AuIn2Sb2 (P-3m1)

The starting structure is that of Sb (P6_3/mmc), with 2/5 of the Sb replaced by In and 1/5 of the Sb replaced by Au in one ordered arrangement.

How was it computed?
PBE: plane-wave DFT (VASP), gave the structure
SevenNet-l3i5: machine-learned potential, relaxed for itself

Computing times, on virtual CPUs of a shared server
Method | k-points | One run
PBE (VASP) | 10×10×1 | 3 min on 1 CPU
SevenNet-l3i5 | n/a | under 1 s on 1 CPU
One run is the wall time to compute the 10-atom cell from scratch, at fixed geometry with those k-points, plus any analysis of its bands, orbitals and charges, which differs between methods.

A machine-learned potential finds that this structure, once disturbed, distorts and gains at least 86 meV per atom. The density of states is a broadened average over interpolated bands, and can be 20% or more from the value at the Fermi level itself.

Where are the atoms?
{"space_group": "P-3m1 (No. 164)", "abc_angstrom": [3.412, 3.412, 25.559], "angles": [90, 90, 120], "sites": [["In", "2d", 0.6667, 0.3333, 0.3785], ["In", "2d", 0.6667, 0.3333, 0.1617], ["Sb", "2d", 0.3333, 0.6667, 0.2705], ["Sb", "2d", 0.3333, 0.6667, 0.0514], ["Au", "2d", 0.3333, 0.6667, 0.4596]]}

What does the calculation predict?
Property | Method and value
Formation energy (eV/atom) | PBE gives 0.101, SevenNet-l3i5 gives 0.077
Volume per atom (Å³) | PBE gives 25.77, SevenNet-l3i5 gives 25.64
Density of states at E_F (states/eV per atom) | PBE gives 0.50

It has no band gap in PBE. With 14×14×2 k-points in place of 10×10×1, PBE gives a density of states at E_F of 0.54 states/eV per atom.

What is known of its stability?
At 0 K, SevenNet-l3i5 finds a vibration that is very soft or unstable. In PBE it is unstable against its elements.